Crystal record: Ru4Pd2Ni2Si7Ge (Cm)

This crystal was modelled from Ru2PdNiGe4 (Pm; itself made from NiGe by substitution) by replacing 87.5% of the Ge by Si in an ordered pattern.

How was it computed?
The DFT code relaxed the cell in r2SCAN, with the DFT code's soft PAW datasets, plane waves to 500 eV, Gaussian smearing of 0.1 eV. A copy was also relaxed with the hybrid HSE06.

Computing times, on virtual CPUs of a shared AMD EPYC server
Method | k-points | One run
r2SCAN | 6×6×6 | 3.9 min on 1 CPU
r2SCAN (second run) | 6×6×6 | 2.7 min on 1 CPU
HSE06 | 6×6×6 | 98 s on 12 CPUs
One run is the wall time to compute the 16-atom cell from scratch, at fixed geometry with those k-points, plus any analysis of its bands, orbitals and charges, which differs between methods.

The properties listed below are for a state with no moment on Ni. HSE06 tends to make a metal's bands too wide and its moments too large, so a GGA is often nearer to measurement. The density of states is a broadened average over interpolated bands, and can be 20% or more from the value at the Fermi level itself.

Where are the atoms?
data_Ru4Pd2Ni2Si7Ge
_symmetry_space_group_name_H-M 'Cm'
_symmetry_Int_Tables_number 8
_cell_length_a 11.13
_cell_length_b 6.149
_cell_length_c 8.441
_cell_angle_alpha 90
_cell_angle_beta 131.25
_cell_angle_gamma 90
loop_
_atom_site_label
_atom_site_fract_x
_atom_site_fract_y
_atom_site_fract_z
Ni1 0.1472 0.2583 0.7917
Si1 0.1135 0.2498 0.0517
Si2 0.8808 0 0.9418
Ge1 0.3742 0 0.9376
Si3 0.0711 0.2513 0.4489
Si4 0.9431 0 0.5677
Si5 0.4394 0 0.5685
Ru1 0.3542 0.2579 0.6995
Ru2 0.6524 0 0.3057
Ru3 0.1488 0 0.3027
Pd1 0.8442 0 0.1921
Pd2 0.3449 0 0.2002

What is known of its stability?
At 0 K, the machine-learned potential PET-OMat-S finds no imaginary vibration in a supercell of 64 atoms. Its r2SCAN energy of mixing from Ru2PdNiGe4 and Ru2PdNiSi4 in the Pm structure is +6 meV/atom.

What does the calculation predict?
Formation energy (eV/atom): r2SCAN gives −0.526, HSE06 gives −0.658
Volume per atom (Å³): r2SCAN gives 13.57, HSE06 gives 13.44
Density of states within 0.4 eV of E_F (states/eV per atom): r2SCAN gives 0.29, HSE06 gives 0.20

It has no band gap in r2SCAN, and the states at the Fermi level are mainly Ru d and Si p. It has none in HSE06 either.